In6PAs5 (Pm)

The starting structure is that of InAs (F-43m), with 1/6 of the As replaced by P in one ordered arrangement.

Structure relaxed by r2SCAN in the program VASP. Also run on that structure: the hybrid HSE06 (VASP). Relaxed separately: PBEsol (GPAW) and the machine-learned potential MACE-MPA-0.

Computing times, on virtual CPUs of a shared server
Method | k-points | One run
r2SCAN (VASP) | 4×6×3 | not given
r2SCAN (GPAW) | 4×6×3 | 13 min on 8 CPUs
PBEsol (GPAW) | 4×6×3 | 2.7 min on 4 CPUs
LAK (VASP) | 4×6×3 | not given
HSE06 (VASP) | 2×4×2 | not given
MACE-MPA-0 | n/a | under 1 s on 1 CPU
One run is the wall time to compute the 12-atom cell from scratch, at fixed geometry with those k-points, plus any analysis of its bands, orbitals and charges, which differs between methods.

The formation energy's elemental references include orthorhombic P.

The crystal is monoclinic (Pm). Its primitive cell in extended XYZ format, in Å:
12
Lattice="0.0028 7.4367 0 0 0 4.298 10.5194 0.0043 0" pbc="T T T"
P 0.008 3.715 2.149
As 0.002 0.003 0
As 3.476 2.49 0
As 7.046 4.948 0
As 3.506 6.189 2.149
As 7.008 1.255 2.149
In 0.835 2.525 0
In 4.406 4.953 0
In 7.885 0.004 0
In 0.859 6.152 2.149
In 4.363 1.247 2.149
In 7.957 3.721 2.149

Property | Method and value
Band gap (eV) | r2SCAN gives 0.21, HSE06 gives 0.53, PBEsol gives 0.00
Formation energy (eV/atom) | r2SCAN gives −0.386, PBEsol gives −0.204, MACE-MPA-0 gives −0.243
Volume per atom (Å³) | r2SCAN gives 28.02, PBEsol gives 27.59, MACE-MPA-0 gives 29.15
Bulk modulus (GPa) | MACE-MPA-0 gives 55

The r2SCAN gap is so narrow that the bands may be crossed or inverted.

At 0 K, MACE-MPA-0 finds no imaginary vibration in a supercell of 24 atoms.